Relaxed structures: WMoO6

One point defect at a time was put into WMoO6: O vacancy (next to 1 W); W vacancy. The perfect cell has 32 atoms. Its lattice was held, and the atoms relaxed.

A neutral O vacancy (next to 1 W) in WMoO6 (P4mm), 32-atom cell, spin-polarized, relaxed in PBE (VASP):
{"group": "I4mm", "cell": {"a": 10.662, "c": 8.132}, "sites": [["Mo", "8c", 0.2495, 0.2495, 0.9651], ["O", "2a", 0, 0, 0.7503], ["O", "4b", 0, 0.5, 0.2592], ["O", "8c", 0.1215, 0.1215, 0.4736], ["O", "8c", 0.1224, 0.1224, 0.016], ["O", "8c", 0.2388, 0.2388, 0.7544], ["O", "16e", 0.1259, 0.3735, 0.5072], ["W", "2a", 0, 0, 0.5231], ["W", "2a", 0, 0, 0.978], ["W", "4b", 0, 0.5, 0.0426]]}
